Computed properties of Ta2NbMoC3 (Pm)

Ta2NbMoC3 was built from Ta2Nb2C3 (R3m; itself made from Ta4C3 by substitution) by replacing 50% of the Nb by Mo in an ordered pattern.

PBEsol: plane-wave DFT, gave the structure
PET-OMat-S: machine-learned potential, relaxed for itself

Computing times, on virtual CPUs of a shared Intel Xeon (Granite Rapids) server
Method | k-points | One run
PBEsol | 10×6×3 | 3.3 min on 1 CPU
r2SCAN | 10×6×3 | 91 s on 1 CPU
PET-OMat-S | n/a | under 1 s on 1 CPU
One run is the wall time to compute the 14-atom cell from scratch, at fixed geometry with those k-points, plus any analysis of its bands, orbitals and charges, which differs between methods.

The density of states is a broadened average over interpolated bands, and can be 20% or more from the value at the Fermi level itself. The formation energy's elemental references include diamond-cubic C.

The crystal is monoclinic (Pm). Its primitive cell in fractional coordinates:
a, b, c = 3.097, 5.358, 10.181 Å; α, β, γ = 100.18°, 90°, 90°
C 0 0.4968 0.488
C 0.5 0.9939 0.4854
C 0.5 0.5061 0.013
C 0 0.0027 0.0141
C 0 0.9204 0.745
C 0.5 0.4085 0.7419
Mo 0 0.7936 0.3805
Mo 0 0.2055 0.6114
Nb 0.5 0.2906 0.3735
Nb 0.5 0.706 0.6171
Ta 0.5 0.1264 0.8798
Ta 0 0.6266 0.8806
Ta 0 0.3768 0.128
Ta 0.5 0.8763 0.1319

Formation energy (eV/atom): PBEsol gives −0.478, PET-OMat-S gives −0.436
Volume per atom (Å³): PBEsol gives 11.88, PET-OMat-S gives 12.22
Bulk modulus (GPa): PET-OMat-S gives 265
Density of states within 0.4 eV of E_F (states/eV per atom): PBEsol gives 0.37

It has no band gap in PBEsol, and the states at the Fermi level are mainly Ta d and Mo d.

At 0 K, PET-OMat-S finds no imaginary vibration in a supercell of 56 atoms. Its PBEsol energy of mixing from Ta2Nb2C3 and Ta2Mo2C3 in the R3m structure is −8 meV/atom.